Crystal record: La2Mn2Al2C (C2/m)

La2Mn2Al2C was derived from La2Fe2Al2C (C2/m) by replacing Fe by Mn.

Method
Structure relaxed by r2SCAN in the program VASP. Relaxed separately: PBEsol (VASP) and the machine-learned potential MACE-MPA-0.

Computing times, on virtual CPUs of a shared Intel Xeon server
Method | k-points | One run
r2SCAN (VASP) | 11×11×7 | 13 min on 16 CPUs
PBEsol (VASP) | 11×11×7 | 5.6 min on 16 CPUs
MS0 (VASP) | 11×11×7 | 12 min on 16 CPUs
MACE-MPA-0 | n/a | under 1 s on 1 CPU
One run is the wall time to compute the 7-atom cell from scratch, at fixed geometry with those k-points, plus any analysis of its bands, orbitals and charges, which differs between methods.

r2SCAN tends to overstate a metal's moments. The formation energy's elemental references include diamond-cubic C and antiferromagnetic fcc Mn. Bulk La2Mn2Al2C was computed with parallel spins. At its relaxed geometry under PBEsol, one antiparallel start ends about 35 meV per magnetic atom higher, and no other order was tried. That test may not hold for r2SCAN, which finds much larger moments.

Structure
{"space_group": "C2/m (No. 12)", "abc_angstrom": [11.619, 4.276, 7.545], "angles": [90, 128.74, 90], "sites": [["C", "2a", 0, 0, 0], ["Al", "4i", 0.1514, 0, 0.7], ["Mn", "4i", 0.1957, 0, 0.087], ["La", "4i", 0.5571, 0, 0.2825]]}

Stability
At 0 K, MACE-MPA-0 finds no imaginary vibration in a supercell of 56 atoms.

Properties
Property | Method and value
Formation energy (eV/atom) | r2SCAN gives −0.290, PBEsol gives −0.180, MACE-MPA-0 gives −0.270
Spin moment per atom (μB) | r2SCAN gives 0.83, PBEsol gives 0.42
Volume per atom (Å³) | r2SCAN gives 20.89, PBEsol gives 18.83, MACE-MPA-0 gives 19.55
Bulk modulus (GPa) | MACE-MPA-0 gives 58

It has no band gap in r2SCAN, and the states at the Fermi level are mainly Mn d and La d.